Relaxed structures: PtPdSi2

Films of PtPdSi2 with (010) faces were cut to different thicknesses. Each has the bulk's composition, and bare surfaces. Indices refer to the conventional cell of the ordered crystal (Pmc21). The in-plane lattice was held at the bulk's, and all atoms relaxed.

The (010) surface of PtPdSi2 (Pmc21), 6.0 Å film, relaxed in PBEsol (Quantum ESPRESSO):
8
Lattice="5.5467 0 0 0 3.5372 0 0 0 18.2554" pbc="T T F"
Pt 2.984 0 6.777
Si 4.479 1.769 7.112
Si 0.867 0 7.825
Pd 2.764 1.769 8.94
Pd 5.537 1.769 9.316
Si 3.64 0 10.431
Si 1.706 1.769 11.143
Pt 0.211 0 11.479
